Computed properties of GaAlSbAs (I212121)

This crystal was modelled from GaAlSb2 (P-4m2; itself made from GaSb by substitution) by replacing 50% of the Sb by As in an ordered pattern.

PBEsol: plane-wave DFT (VASP), gave the structure
G0W0@PBEsol: many-body GW (VASP), at the PBEsol geometry
PET-MAD-S 1.6: machine-learned potential, relaxed for itself

Computing times, on virtual CPUs of a shared server
Method | k-points | One run
PBEsol (VASP) | 4×4×4 | not given
r2SCAN (GPAW) | 4×4×4 | 3.9 min on 2 CPUs
HSE06@PBE (GPAW) | 2×2×2 | 46 s on 2 CPUs
G0W0@PBEsol (VASP) | 2×2×2 | not given
PET-MAD-S 1.6 | n/a | under 1 s on 1 CPU
One run is the wall time to compute the 8-atom cell from scratch, at fixed geometry with those k-points, plus any analysis of its bands, orbitals and charges, which differs between methods.

The G0W0@PBEsol gap is rough, as its k-mesh is coarse.

data_GaAlSbAs
_symmetry_space_group_name_H-M 'I212121'
_symmetry_Int_Tables_number 24
_cell_length_a 5.91
_cell_length_b 5.914
_cell_length_c 11.765
_cell_angle_alpha 90
_cell_angle_beta 90
_cell_angle_gamma 90
loop_
_atom_site_label
_atom_site_fract_x
_atom_site_fract_y
_atom_site_fract_z
Al1 0.25 0.0278 0
Ga1 0.7266 0 0.25
As1 0 0.25 0.8742
Sb1 0 0.25 0.3753

Al has 2 As at 2.47 and 2 Sb at 2.65 Å; Ga has 2 As at 2.47 and 2 Sb at 2.64 Å.

Property | PBEsol | G0W0@PBEsol | PET-MAD-S 1.6
Band gap (eV) | 0.65 | 1.23 | n/a
Formation energy (eV/atom) | −0.226 | n/a | −0.368
Volume per atom (Å³) | 25.70 | n/a | 25.85
Bulk modulus (GPa) | 61 | n/a | 58
Harmonic-mean hole mass (m_e) | 0.12 | n/a | n/a
Shear modulus (GPa) | 35 | n/a | 34

In PBEsol the gap is nearly direct in this ordered cell; the valence edge is mainly Sb p and As p.

At 0 K, PBEsol finds no imaginary vibration at the zone centre. Its PBEsol energy of mixing from GaAlSb2 and GaAlAs2 in the P-4m2 structure is +14 meV/atom.